Orthorhombic Co2Al from first principles

The starting structure is a calculated one from the Alexandria database (agm003195527).

Method
PBEsol: plane-wave DFT (VASP), gave the structure
PET-OMat-S: machine-learned potential, relaxed for itself
r2SCAN: meta-GGA DFT (VASP), at the PBEsol geometry
OFR2: meta-GGA DFT (VASP), at the PBEsol geometry

Computing times, on virtual CPUs of a shared Intel Xeon server
Method | k-points | One run
PBEsol (VASP) | 10×10×13 | not given
r2SCAN (VASP) | 10×10×13 | not given
OFR2 (VASP) | 10×10×13 | not given
r2SCAN-L (VASP) | 10×10×13 | not given
PET-OMat-S | n/a | under 1 s on 1 CPU
PBEsol+DMFT (w2dynamics) | 12×10×10 | 19 min on 8 CPUs
One run is the wall time to compute the 6-atom cell from scratch, at fixed geometry with those k-points, plus any analysis of its bands, orbitals and charges, which differs between methods. DMFT's k-points and times are for primitive cells, which can have fewer atoms, and one run covers its bands and all the iterations of its loop.

OFR2 is an orbital-free form of r2SCAN, made for metals, which takes the density's Laplacian in place of the kinetic energy density. The density of states is a broadened average over interpolated bands, and can be 20% or more from the value at the Fermi level itself. The spins were started parallel, and another order may lie lower.

Structure
The crystal is orthorhombic, Cmmm (No. 65), with a = 3.977 Å, b = 12.004 Å, c = 2.771 Å. Its sites are Al 4j (0, 0.1653, 1/2); Co 2a (0, 0, 0), 2c (0, 1/2, 1/2), 4i (0, 0.3351, 0).

Properties
Formation energy (eV/atom): PBEsol gives −0.332, PET-OMat-S gives −0.330
Spin moment per atom (μB): PBEsol gives 0.64, r2SCAN gives 0.87, OFR2 gives 0.76
Volume per atom (Å³): PBEsol gives 11.02, PET-OMat-S gives 11.44
Bulk modulus (GPa): PET-OMat-S gives 170
Density of states at E_F (states/eV per atom): PBEsol gives 0.98, r2SCAN gives 0.42, OFR2 gives 0.67
Highest phonon at Γ (cm⁻¹): PBEsol gives 392, PET-OMat-S gives 373

It has no band gap in PBEsol, and the states at the Fermi level are mainly Co d. Dynamical mean-field theory (PBEsol+DMFT in w2dynamics; U = 7.3 eV and J = 0.88 eV on Co d) describes the paramagnet at 600 K. Such results depend on U and J. The paramagnet is a metal whose quasiparticles are damped, so its mass enhancement is rough. It has a mass enhancement of 3.5 and unscreened d moments of up to 1.5 μB.

Stability
At 0 K, PBEsol finds no imaginary vibration at the zone centre.